HgGaSSe (P3m1)

This crystal was built from InGaSSe (P3m1; itself made from InSe by substitution) by replacing In by Ag, then replacing Ag by Hg.

We optimised the atoms and lattice with plane-wave PBE+D3(BJ) in GPAW, keeping the symmetry.

Computing times, on virtual CPUs of a shared server
Method | k-points | One run
PBE+D3(BJ) (GPAW) | 11×11×3 | 3.6 min on 2 CPUs
TPSS (VASP) | 11×11×3 | not given
One run is the wall time to compute the 8-atom cell from scratch, at fixed geometry with those k-points, plus any analysis of its bands, orbitals and charges, which differs between methods.

A machine-learned potential finds that this structure, once disturbed, distorts and gains at least 106 meV per atom. The formation energy's elemental references include the S8 molecule.

data_HgGaSSe
_symmetry_space_group_name_H-M 'P3m1'
_symmetry_Int_Tables_number 156
_cell_length_a 4.101
_cell_length_b 4.101
_cell_length_c 14.61
_cell_angle_alpha 90
_cell_angle_beta 90
_cell_angle_gamma 120
loop_
_atom_site_label
_atom_site_fract_x
_atom_site_fract_y
_atom_site_fract_z
S1 0.3333 0.6667 0.3938
S2 0.6667 0.3333 0.8963
Ga1 0.6667 0.3333 0.1697
Ga2 0.6667 0.3333 0.3395
Se1 0.6667 0.3333 0.5887
Se2 0.3333 0.6667 0.1005
Hg1 0.3333 0.6667 0.6516
Hg2 0.3333 0.6667 0.8599

Formation energy (eV/atom): PBE+D3(BJ) gives −0.217
Volume per atom (Å³): PBE+D3(BJ) gives 26.60

It has no band gap in PBE+D3(BJ).